Relaxed structures: Au3Ag3Al2

In Au3Ag3Al2, one Au atom in 9 was replaced by Cu or Hg. All runs used one cell of 24 atoms, in which the atoms and the lattice relaxed.

Au3Ag3Al2 (P-62m), relaxed in r2SCAN:
{"group": "P-62m", "cell": {"a": 7.326, "c": 2.906}, "sites": [["Ag", "3f", 0, 0.7691, 0], ["Al", "2c", "1/3", "2/3", 0], ["Au", "3g", 0, 0.4007, 0.5]]}

Au3Ag3Al2 (P-62m), relaxed in PBEsol:
{"group": "P-62m", "cell": {"a": 7.245, "c": 2.903}, "sites": [["Ag", "3f", 0, 0.2336, 0], ["Al", "2c", "1/3", "2/3", 0], ["Au", "3g", 0, 0.602, 0.5]]}

Au3Ag3Al2 (P-62m), relaxed in r2SCAN+SOC:
{"group": "P-62m", "cell": {"a": 7.318, "c": 2.896}, "sites": [["Ag", "3f", 0, 0.231, 0], ["Al", "2c", "1/3", "2/3", 0], ["Au", "3g", 0, 0.5992, 0.5]]}

Au3Ag3Al2 (P-62m), relaxed in HSE06:
{"group": "P-62m", "cell": {"a": 7.343, "c": 2.917}, "sites": [["Ag", "3f", 0, 0.7678, 0], ["Al", "2c", "1/3", "2/3", 0], ["Au", "3g", 0, 0.4018, 0.5]]}

Cu substituting for Au in Au3Ag3Al2 (P-62m), 1 in 9, relaxed in r2SCAN:
{"group": "Amm2", "cell": {"a": 8.652, "b": 12.676, "c": 7.286}, "sites": [["Ag", "2a", 0, 0, 0.2321], ["Ag", "4c", 0.3351, 0, 0.2364], ["Ag", "4d", 0, 0.1146, 0.8822], ["Ag", "8f", 0.3364, 0.1136, 0.8815], ["Al", "4d", 0, 0.165, 0.4999], ["Al", "8f", 0.3366, 0.1646, 0.5018], ["Au", "4c", 0.1747, 0, 0.5988], ["Au", "4e", 0.5, 0.1997, 0.2002], ["Au", "8f", 0.167, 0.2006, 0.1986], ["Cu", "2b", 0.5, 0, 0.6051]]}

Cu substituting for Au in Au3Ag3Al2 (P-62m), 1 in 9, relaxed in PBEsol:
{"group": "Amm2", "cell": {"a": 8.647, "b": 12.524, "c": 7.211}, "sites": [["Ag", "2a", 0, 0, 0.2342], ["Ag", "4c", 0.335, 0, 0.2384], ["Ag", "4d", 0, 0.116, 0.881], ["Ag", "8f", 0.3364, 0.1149, 0.8804], ["Al", "4d", 0, 0.1654, 0.4997], ["Al", "8f", 0.3366, 0.1645, 0.5017], ["Au", "4c", 0.1737, 0, 0.6013], ["Au", "4e", 0.5, 0.1986, 0.1988], ["Au", "8f", 0.1672, 0.1993, 0.1974], ["Cu", "2b", 0.5, 0, 0.609]]}

Cu substituting for Au in Au3Ag3Al2 (P-62m), 1 in 9, relaxed in r2SCAN+SOC:
{"group": "Amm2", "cell": {"a": 8.629, "b": 12.659, "c": 7.28}, "sites": [["Ag", "2a", 0, 0, 0.2324], ["Ag", "4c", 0.3351, 0, 0.2365], ["Ag", "4d", 0, 0.1147, 0.8819], ["Ag", "8f", 0.3363, 0.1137, 0.8815], ["Al", "4d", 0, 0.165, 0.4999], ["Al", "8f", 0.3362, 0.1649, 0.5017], ["Au", "4c", 0.1749, 0, 0.5987], ["Au", "4e", 0.5, 0.1997, 0.2005], ["Au", "8f", 0.1668, 0.2005, 0.1985], ["Cu", "2b", 0.5, 0, 0.6055]]}

Cu substituting for Au in Au3Ag3Al2 (P-62m), 1 in 9, relaxed in HSE06:
{"group": "Amm2", "cell": {"a": 8.697, "b": 12.699, "c": 7.308}, "sites": [["Ag", "2a", 0, 0, 0.2336], ["Ag", "4c", 0.3351, 0, 0.2366], ["Ag", "4d", 0, 0.1152, 0.8818], ["Ag", "8f", 0.3356, 0.1145, 0.8812], ["Al", "4d", 0, 0.1651, 0.5], ["Al", "8f", 0.3359, 0.1652, 0.5014], ["Au", "4c", 0.1744, 0, 0.5975], ["Au", "4e", 0.5, 0.2003, 0.2009], ["Au", "8f", 0.1668, 0.201, 0.1994], ["Cu", "2b", 0.5, 0, 0.6047]]}

Hg substituting for Au in Au3Ag3Al2 (P-62m), 1 in 9, relaxed in r2SCAN:
{"group": "Amm2", "cell": {"a": 8.741, "b": 12.76, "c": 7.348}, "sites": [["Ag", "2a", 0, 0, 0.2271], ["Ag", "4c", 0.3327, 0, 0.2324], ["Ag", "4d", 0, 0.1144, 0.8811], ["Ag", "8f", 0.3301, 0.116, 0.8876], ["Al", "4d", 0, 0.1659, 0.4999], ["Al", "8f", 0.3301, 0.1712, 0.4975], ["Au", "4c", 0.1678, 0, 0.594], ["Au", "4e", 0.5, 0.2002, 0.2022], ["Au", "8f", 0.1649, 0.2002, 0.1996], ["Hg", "2b", 0.5, 0, 0.6148]]}

Hg substituting for Au in Au3Ag3Al2 (P-62m), 1 in 9, relaxed in PBEsol:
{"group": "Amm2", "cell": {"a": 8.765, "b": 12.597, "c": 7.245}, "sites": [["Ag", "2a", 0, 0, 0.2311], ["Ag", "4c", 0.3328, 0, 0.2349], ["Ag", "4d", 0, 0.116, 0.8805], ["Ag", "8f", 0.33, 0.1175, 0.8853], ["Al", "4d", 0, 0.1661, 0.5005], ["Al", "8f", 0.3301, 0.171, 0.4975], ["Au", "4c", 0.1675, 0, 0.598], ["Au", "4e", 0.5, 0.1986, 0.2], ["Au", "8f", 0.1648, 0.1985, 0.1985], ["Hg", "2b", 0.5, 0, 0.6158]]}

Hg substituting for Au in Au3Ag3Al2 (P-62m), 1 in 9, relaxed in r2SCAN+SOC:
{"group": "Amm2", "cell": {"a": 8.713, "b": 12.74, "c": 7.339}, "sites": [["Ag", "2a", 0, 0, 0.2272], ["Ag", "4c", 0.3327, 0, 0.2323], ["Ag", "4d", 0, 0.1145, 0.8812], ["Ag", "8f", 0.3304, 0.116, 0.8874], ["Al", "4d", 0, 0.1659, 0.5], ["Al", "8f", 0.3302, 0.171, 0.4977], ["Au", "4c", 0.1676, 0, 0.5944], ["Au", "4e", 0.5, 0.2, 0.2022], ["Au", "8f", 0.1649, 0.2001, 0.1996], ["Hg", "2b", 0.5, 0, 0.614]]}

Hg substituting for Au in Au3Ag3Al2 (P-62m), 1 in 9, relaxed in HSE06:
{"group": "Amm2", "cell": {"a": 8.776, "b": 12.788, "c": 7.363}, "sites": [["Ag", "2a", 0, 0, 0.2286], ["Ag", "4c", 0.3329, 0, 0.2341], ["Ag", "4d", 0, 0.1153, 0.8807], ["Ag", "8f", 0.3304, 0.1165, 0.8868], ["Al", "4d", 0, 0.166, 0.4999], ["Al", "8f", 0.33, 0.1714, 0.4972], ["Au", "4c", 0.1678, 0, 0.5937], ["Au", "4e", 0.5, 0.2009, 0.2024], ["Au", "8f", 0.165, 0.2005, 0.2001], ["Hg", "2b", 0.5, 0, 0.6135]]}
